Relaxed structures: Nb4AsP3

Biaxial strain was applied to Nb4AsP3 in the (100) plane. Positive strain is tensile. Indices refer to the conventional cell of the ordered crystal (Cm). On the tetragonal axes of the simpler crystal in which P and As aren't told apart, (100) is of the type {001}. The atoms and the rest of the lattice relaxed, so that the only stress is the imposed one.

Nb4AsP3 (Cm), -0.8% biaxial strain in the (100) plane, relaxed in PBE (VASP):
{"group": "Cm", "cell": {"a": 12.059, "b": 3.334, "c": 6.735, "beta": 106.2}, "sites": [["As", "2a", 0.4188, 0.5, 0.4593], ["Nb", "2a", 0.0018, 0.5, 0.7602], ["Nb", "2a", 0.0028, 0.5, 0.242], ["Nb", "2a", 0.2476, 0.5, 0.6272], ["Nb", "2a", 0.2487, 0.5, 0.121], ["P", "2a", 0.1665, 0, 0.8343], ["P", "2a", 0.1681, 0, 0.3331], ["P", "2a", 0.4152, 0.5, 0.9576]]}

Nb4AsP3 (Cm), +0.8% biaxial strain in the (100) plane, relaxed in PBE (VASP):
{"group": "Cm", "cell": {"a": 11.906, "b": 3.388, "c": 6.843, "beta": 106.68}, "sites": [["As", "2a", 0.4197, 0.5, 0.4598], ["Nb", "2a", 0.001, 0.5, 0.7601], ["Nb", "2a", 0.0021, 0.5, 0.2414], ["Nb", "2a", 0.2469, 0.5, 0.6272], ["Nb", "2a", 0.248, 0.5, 0.1204], ["P", "2a", 0.1672, 0, 0.8347], ["P", "2a", 0.1687, 0, 0.3333], ["P", "2a", 0.4159, 0.5, 0.9579]]}

Nb4AsP3 (Cm), +1.6% biaxial strain in the (100) plane, relaxed in PBE (VASP):
{"group": "Cm", "cell": {"a": 11.839, "b": 3.415, "c": 6.898, "beta": 106.92}, "sites": [["As", "2a", 0.42, 0.5, 0.46], ["Nb", "2a", 0.0007, 0.5, 0.76], ["Nb", "2a", 0.0018, 0.5, 0.2411], ["Nb", "2a", 0.2466, 0.5, 0.6273], ["Nb", "2a", 0.2477, 0.5, 0.12], ["P", "2a", 0.1675, 0, 0.8349], ["P", "2a", 0.169, 0, 0.3333], ["P", "2a", 0.4162, 0.5, 0.9581]]}

Nb4AsP3 (Cm), +1.6% biaxial strain in the (100) plane, other dimensions held, relaxed in PBE (VASP):
{"group": "Cm", "cell": {"a": 11.994, "b": 3.415, "c": 6.898, "beta": 106.69}, "sites": [["As", "2a", 0.4196, 0.5, 0.4598], ["Nb", "2a", 0.0011, 0.5, 0.7602], ["Nb", "2a", 0.0022, 0.5, 0.2413], ["Nb", "2a", 0.2469, 0.5, 0.6274], ["Nb", "2a", 0.248, 0.5, 0.1202], ["P", "2a", 0.1671, 0, 0.8347], ["P", "2a", 0.1685, 0, 0.3331], ["P", "2a", 0.4159, 0.5, 0.9579]]}
